Relaxed structures: PbF2

Biaxial strain was applied to PbF2 in the (010) plane. Positive strain is tensile. The atoms and the rest of the lattice relaxed, so that the only stress is the imposed one.

PbF2 (Pnma), -1% biaxial strain in the (010) plane, relaxed in PBEsol:
{"group": "Pnma", "cell": {"a": 6.344, "b": 3.898, "c": 7.587}, "sites": [["F", "4c", 0.0246, 0.75, 0.655], ["F", "4c", 0.1413, 0.75, 0.0656], ["Pb", "4c", 0.2438, 0.75, 0.3953]]}

PbF2 (Pnma), -0.5% biaxial strain in the (010) plane, relaxed in PBEsol:
{"group": "Pnma", "cell": {"a": 6.376, "b": 3.881, "c": 7.625}, "sites": [["F", "4c", 0.0239, 0.75, 0.6532], ["F", "4c", 0.1411, 0.75, 0.0665], ["Pb", "4c", 0.2437, 0.75, 0.3957]]}

PbF2 (Pnma), +0.5% biaxial strain in the (010) plane, relaxed in PBEsol:
{"group": "Pnma", "cell": {"a": 6.44, "b": 3.848, "c": 7.702}, "sites": [["F", "4c", 0.0221, 0.75, 0.6497], ["F", "4c", 0.1409, 0.75, 0.0684], ["Pb", "4c", 0.2432, 0.75, 0.397]]}

PbF2 (Pnma), +1% biaxial strain in the (010) plane, relaxed in PBEsol:
{"group": "Pnma", "cell": {"a": 6.472, "b": 3.833, "c": 7.74}, "sites": [["F", "4c", 0.0211, 0.75, 0.6479], ["F", "4c", 0.1409, 0.75, 0.0693], ["Pb", "4c", 0.2429, 0.75, 0.3978]]}

PbF2 (Pnma), +1% biaxial strain in the (010) plane, relaxed in r2SCAN:
{"group": "Pnma", "cell": {"a": 6.483, "b": 3.853, "c": 7.759}, "sites": [["F", "4c", 0.0254, 0.75, 0.6482], ["F", "4c", 0.1405, 0.75, 0.0654], ["Pb", "4c", 0.2439, 0.75, 0.3971]]}

PbF2 (Pnma), +1% biaxial strain in the (010) plane, other dimensions held, relaxed in PBEsol:
{"group": "Pnma", "cell": {"a": 6.472, "b": 3.864, "c": 7.74}, "sites": [["F", "4c", 0.0196, 0.75, 0.6473], ["F", "4c", 0.1412, 0.75, 0.0694], ["Pb", "4c", 0.2427, 0.75, 0.3994]]}
